Computed properties of K2LaRuO6 (Fm-3m)

The starting structure is a calculated one from the Alexandria database (agm004948120).

How was it computed?
VASP relaxed the cell in r2SCAN, with PBE PAW potentials (O, K_sv, Ru_pv, La), a 520 eV cutoff, Gaussian smearing of 0.1 eV. A copy was also relaxed with PBEsol (VASP) and the machine-learned potential PET-OMAD-S.

Computing times, on virtual CPUs of a shared AMD EPYC server
Method | k-points | One run
r2SCAN (VASP) | 6×6×6 | not given
PBEsol (VASP) | 6×6×6 | not given
r2SCAN+rVV10 (VASP) | 6×6×6 | not given
PET-OMAD-S | n/a | under 1 s on 1 CPU
PBEsol+DMFT (w2dynamics) | 10×10×10 | 13 min on 8 CPUs
One run is the wall time to compute the 10-atom cell from scratch, at fixed geometry with those k-points, plus any analysis of its bands, orbitals and charges, which differs between methods. DMFT's k-points and times are for primitive cells, which can have fewer atoms, and one run covers its bands and all the iterations of its loop.

The density of states is a broadened average over interpolated bands, and can be 20% or more from the value at the Fermi level itself.

What does the calculation predict?
Property | r2SCAN | PBEsol | PET-OMAD-S
Formation energy (eV/atom) | −1.921 | −1.821 | n/a
Volume per atom (Å³) | 15.29 | 15.08 | 15.35
Bulk modulus (GPa) | n/a | 114 | 107
Density of states at E_F (states/eV per atom) | 0.48 | 0.45 | n/a
Shear modulus (GPa) | n/a | 45 | 23
Debye temperature from elasticity (K) | n/a | 425 | 304

It has no band gap in r2SCAN, and the states at the Fermi level are mainly Ru d and O p. The hybrid HSE06 in the program VASP has no result, as it failed a test of convergence. Dynamical mean-field theory (PBEsol+DMFT in w2dynamics; U = 4.8 eV and J = 0.62 eV on Ru d; a static U of 8 eV on O p; no 4f states) describes the paramagnet at 600 K. Such results depend on U and J, and some true Mott insulators stay metals. The paramagnet is a Fermi liquid. It has a mass enhancement of 1.3 and no large unscreened d moment.

What is known of its stability?
At 0 K, PBEsol finds no imaginary vibration at the zone centre, though PBEsol in the program Quantum ESPRESSO finds a vibration that is very soft or unstable.

Where are the atoms?
The crystal is cubic (Fm-3m). Its primitive cell in POSCAR format:
K2LaRuO6
1.0
0 4.2442 4.2442
4.2442 0 4.2442
4.2442 4.2442 0
O K Ru La
6 2 1 1
Direct
0.7212 0.2788 0.2788
0.2788 0.7212 0.7212
0.2788 0.7212 0.2788
0.7212 0.2788 0.7212
0.2788 0.2788 0.7212
0.7212 0.7212 0.2788
0.25 0.25 0.25
0.75 0.75 0.75
0.5 0.5 0.5
0 0 0